Relaxed structures: BaSr2MgSi2O8

In BaSr2MgSi2O8, one Si atom in 6 was replaced by Ga or In. All runs used one cell of 42 atoms, in which the atoms and the lattice relaxed.

BaSr2MgSi2O8 (P-3m1), relaxed in r2SCAN:
{"group": "P-3m1", "cell": {"a": 5.495, "c": 7.02}, "sites": [["Ba", "1a", 0, 0, 0], ["Mg", "1b", 0, 0, 0.5], ["O", "2d", "1/3", "2/3", 0.9988], ["O", "6i", 0.175, 0.3501, 0.6773], ["Si", "2d", "1/3", "2/3", 0.7706], ["Sr", "2d", "1/3", "2/3", 0.3379]]}

Ga substituting for Si in BaSr2MgSi2O8 (P-3m1), 1 in 6, spin-polarized, relaxed in r2SCAN:
{"group": "R3", "cell": {"a": 9.561, "c": 21.193}, "sites": [["Ba", "9b", 0.0032, 0.3338, 0.3326], ["Ga", "3a", 0, 0, 0.5934], ["Mg", "9b", 0.0041, 0.3344, 0.8325], ["O", "3a", 0, 0, 0.0002], ["O", "3a", 0, 0, 0.3323], ["O", "3a", 0, 0, 0.6775], ["O", "9b", 0.0024, 0.5107, 0.7709], ["O", "9b", 0.0057, 0.16, 0.8933], ["O", "9b", 0.012, 0.6675, 0.3337], ["O", "9b", 0.1578, 0.8238, 0.4417], ["O", "9b", 0.1588, 0.8254, 0.7743], ["O", "9b", 0.1601, 0.0064, 0.2252], ["O", "9b", 0.1642, 0.4923, 0.2227], ["Si", "3a", 0, 0, 0.2564], ["Si", "3a", 0, 0, 0.9247], ["Si", "9b", 0.0006, 0.6702, 0.743], ["Sr", "3a", 0, 0, 0.1124], ["Sr", "3a", 0, 0, 0.4481], ["Sr", "3a", 0, 0, 0.7859], ["Sr", "9b", 0.0003, 0.6719, 0.5533]]}

Ga substituting for Si in BaSr2MgSi2O8 (P-3m1), 1 in 6, spin-polarized, relaxed in PBEsol:
{"group": "R3", "cell": {"a": 9.525, "c": 21.086}, "sites": [["Ba", "9b", 0.0054, 0.3357, 0.666], ["Ga", "3a", 0, 0, 0.9283], ["Mg", "9b", 0.0041, 0.3346, 0.1655], ["O", "3a", 0, 0, 0.0126], ["O", "3a", 0, 0, 0.335], ["O", "3a", 0, 0, 0.6673], ["O", "9b", 0, 0.5085, 0.4415], ["O", "9b", 0.0027, 0.5094, 0.1037], ["O", "9b", 0.0052, 0.1608, 0.227], ["O", "9b", 0.0127, 0.6681, 0.6654], ["O", "9b", 0.1595, 0.8259, 0.1073], ["O", "9b", 0.1611, 0.0064, 0.5589], ["O", "9b", 0.1646, 0.4918, 0.5562], ["Si", "3a", 0, 0, 0.2589], ["Si", "3a", 0, 0, 0.5907], ["Si", "9b", 0.0004, 0.6697, 0.0754], ["Sr", "3a", 0, 0, 0.1198], ["Sr", "3a", 0, 0, 0.4463], ["Sr", "3a", 0, 0, 0.7822], ["Sr", "9b", 0.0003, 0.6718, 0.886]]}

In substituting for Si in BaSr2MgSi2O8 (P-3m1), 1 in 6, spin-polarized, relaxed in r2SCAN:
42
Lattice="2.784 4.8019 7.0707 -5.5831 -0.028 7.0957 2.7543 -4.8065 7.0855" pbc="T T T"
Mg 0.04 -0.044 3.521
O 0.221 1.524 4.669
O 1.402 -1.046 4.761
O -1.463 -0.821 4.866
O -2.818 -1.6 7.097
Ba 0.054 -0.032 7.063
O 2.496 1.767 7.083
O -0.771 2.783 7.501
Si -0.037 -3.313 8.671
Si 2.7 1.663 8.685
Si -2.739 1.619 8.773
O -0.123 -1.75 9.18
O -4.044 0.747 9.248
O 1.298 -3.944 9.397
O 1.461 0.83 9.377
O -1.461 0.866 9.439
O 2.669 3.156 9.36
Sr -2.782 -1.62 9.474
Sr 2.737 -1.599 9.568
Sr 0.024 3.207 9.66
Mg -0.068 0.032 10.619
Sr 0.079 -3.185 11.701
O 1.224 -0.911 11.711
Sr 2.744 1.571 11.733
O -2.524 -3.086 11.84
Sr -2.814 1.639 11.78
O -1.596 -0.664 11.911
O 4.227 -0.527 11.888
O 0.046 1.706 11.905
O -1.282 3.94 11.878
Si -2.783 -1.617 12.519
Si 0.015 3.207 12.569
In 2.799 -1.558 12.813
Ba -2.689 -4.686 14.131
O -2.818 -1.658 14.137
O 2.768 1.214 14.147
O 0.076 -3.137 14.211
Ba -0.089 -0.023 14.159
O -1.497 0.929 16.325
O 1.461 0.738 16.437
O -0.147 -1.714 16.542
Mg 0.027 0.029 17.7

In substituting for Si in BaSr2MgSi2O8 (P-3m1), 1 in 6, spin-polarized, relaxed in PBEsol:
42
Lattice="2.7759 4.7839 7.0281 -5.5708 -0.0317 7.0571 2.7433 -4.7909 7.0456" pbc="T T T"
Mg 0.043 -0.041 3.501
O 0.27 1.526 4.645
O 1.375 -1.077 4.74
O -1.47 -0.777 4.853
O 2.745 -1.638 7.034
Ba 0.071 -0.008 7.021
O 2.46 1.76 7.018
O -2.831 -1.607 7.082
O -0.794 2.759 7.469
Si -0.038 -3.301 8.609
Si 2.692 1.655 8.623
Si -2.735 1.612 8.711
O -0.156 -1.729 9.106
O -4.033 0.713 9.19
O 1.317 -3.9 9.343
O 1.47 0.789 9.325
O 2.623 3.151 9.302
Sr -2.773 -1.614 9.428
O -1.445 0.878 9.391
Sr 2.726 -1.599 9.527
Sr 0.021 3.19 9.6
Mg -0.068 0.019 10.557
Sr 0.081 -3.191 11.627
O 1.2 -0.956 11.649
Sr -2.799 1.644 11.707
Sr 2.722 1.568 11.659
O -2.475 -3.08 11.779
O 4.193 -0.483 11.826
O 0.091 1.688 11.835
O -1.308 3.89 11.805
O -1.61 -0.624 11.864
Si -2.779 -1.615 12.467
Si 0.012 3.192 12.507
In 2.795 -1.548 12.764
Ba -2.694 -4.664 14.047
O 2.755 1.174 14.041
O 0.051 -3.144 14.104
Ba -0.072 -0.038 14.078
O -1.469 0.946 16.218
O 1.466 0.708 16.346
O -0.188 -1.701 16.439
Mg 0.015 0.03 17.593

In substituting for Si in BaSr2MgSi2O8 (P-3m1), 1 in 6, spin-polarized, relaxed in HSE06:
42
Lattice="2.7918 4.8177 7.0705 -5.5856 -0.0212 7.0856 2.7643 -4.8124 7.0776" pbc="T T T"
Mg 0.048 -0.042 3.517
O 0.261 1.526 4.663
O 1.4 -1.079 4.756
O -1.475 -0.799 4.867
O -2.824 -1.589 7.089
Ba 0.067 -0.015 7.059
O 2.489 1.78 7.086
O -0.747 2.809 7.49
Si -0.037 -3.32 8.657
Si 2.706 1.676 8.683
Si -2.731 1.635 8.764
O -0.142 -1.754 9.143
O -4.028 0.739 9.211
O 1.31 -3.925 9.384
O 1.482 0.822 9.375
O -1.448 0.903 9.446
O 2.651 3.166 9.361
Sr -2.777 -1.614 9.452
Sr 2.735 -1.603 9.537
Sr 0.031 3.222 9.659
Mg -0.063 0.049 10.623
Sr 0.082 -3.198 11.688
O 1.21 -0.942 11.692
Sr 2.753 1.591 11.736
O -2.482 -3.075 11.828
Sr -2.8 1.656 11.78
O -1.61 -0.628 11.912
O 4.228 -0.486 11.903
O 0.082 1.722 11.91
O -1.285 3.932 11.871
Si -2.777 -1.611 12.504
Si 0.023 3.225 12.565
In 2.802 -1.561 12.772
Ba -2.69 -4.682 14.112
O -2.819 -1.662 14.118
O 2.77 1.207 14.139
O 0.14 -3.101 14.2
Ba -0.07 -0.023 14.155
O -1.482 0.967 16.298
O 1.485 0.733 16.433
O -0.162 -1.71 16.529
Mg 0.035 0.041 17.693
